Magnetic moments of LiCuCoF6 (Cmm2)

The starting structure is Materials Project mp-1222564.

VASP relaxed the atoms and the lattice in PBE+U, with PBE PAW potentials (Li_sv, F, Co, Cu), a 520 eV cutoff, Gaussian smearing of 0.05 eV, U = 3.32 eV on Co d and 5×5×3 k-points along the computed cell's own vectors. r2SCAN was run once at that geometry, with no U, from the same starting spins. The spins are collinear and spin–orbit coupling is left out, so no moment has an orbital part. An atom's moment is the part within a sphere round it, so the atoms' moments needn't add up to the cell's. In a test, such moments on V to Ni lay typically 0.2 to 0.4 μB from measured ordered moments. In a test, a search of spin orders like the one below ended with antiparallel spins for three in four known antiferromagnets, and with parallel ones for seven in eight ferromagnets.

Computing times, on virtual CPUs of a shared Intel Xeon server
Method | k-points | Work | Runs | Total CPU time
PBE+U (VASP) | 5×5×3 | 1 cell of 18 atoms, relaxed | 31 | 23 h
r2SCAN (VASP) | 5×5×3 | 1 cell of 18 atoms, fixed geometry | 1 | 3.5 h
A total includes any relaxation, mostly from another method's geometry, and further runs for band edges, spin states, other properties or references, whose cells and meshes can differ.

The relaxed crystal lies within 0.1 Å of the higher symmetry P42nm. In a test of crystals so near a higher symmetry, about one in twenty had stopped over 1 meV per atom short of its minimum. In a metal, r2SCAN tends to overstate moments. The PBE+U formation energy is against the pure elements, each relaxed by the same method but with no U on Co. It includes the fitted corrections of Wang et al. (2021) that the Materials Project uses: −0.462 eV for each F and −1.638 eV for each Co. In a test on known compounds, such values lay typically 0.05 eV per atom from measured enthalpies, and over 0.18 in one case of ten. It doesn't show whether the crystal is stable against other compounds.

The crystal is orthorhombic (Cmm2). Its 18-atom cell in extended XYZ format, in Å:
18
Lattice="4.5989 -0.001 0 -0.001 4.5989 0 0 0 9.457" pbc="T T T"
Li 2.299 2.299 1.566
Li 0 0 6.283
F 0.906 3.692 1.662
F 0.927 3.671 4.676
F 0.984 3.614 7.89
F 3.692 0.906 1.662
F 3.671 0.927 4.676
F 3.614 0.984 7.89
F 1.361 1.361 9.378
F 1.324 1.324 3.155
F 1.393 1.393 6.39
F 3.274 3.274 3.155
F 3.205 3.205 6.39
F 3.237 3.237 9.378
Co 2.299 2.299 7.851
Co 0 0 3.131
Cu 2.299 2.299 4.711
Cu 0 0 9.455

Spin moments in μB, in the same order of atoms:
PBE+U: 0.00 0.00 0.13 0.14 −0.12 0.13 0.14 −0.12 0.01 0.16 −0.07 0.16 −0.07 0.01 −3.21 3.23 0.78 0.69
r2SCAN: 0.00 0.00 −0.13 −0.01 0.14 −0.13 −0.01 0.14 0.01 −0.14 0.13 −0.14 0.13 0.01 3.20 −3.19 0.73 −0.74

Net spin moment of the 18-atom cell: PBE+U gives 2.00 μB, r2SCAN gives 0.00 μB
Formation energy: PBE+U gives −2.302 eV/atom
Volume: PBE+U gives 11.11 Å³ per atom

In PBE+U the state given has antiparallel spins that don't cancel, and no gap or one of under 0.1 eV. Its spins started with sizes of 4 μB on Co and 1 μB on Cu. The crystal was first relaxed from a start with parallel spins, and two other patterns of signs were then tried at that geometry. The lower lay 15 meV per atom of Co or Cu below the first state, so it was relaxed in its turn and is the one given. The first had parallel spins, with a net moment of 10.00 μB for this cell. An order that wasn't tried may lie lower. The same was done from low starting moments on Co, which ended 53 meV per atom higher, with no moment on Co. The relaxation kept the symmetry of the atoms and their starting spins. Any distortions of under 0.02 Å were then averaged out. The crystal started in the space group P42nm and ended in Cmm2. That change may belong to this one state at 0 K, and need not be seen in a sample. r2SCAN reached another spin state than PBE+U did.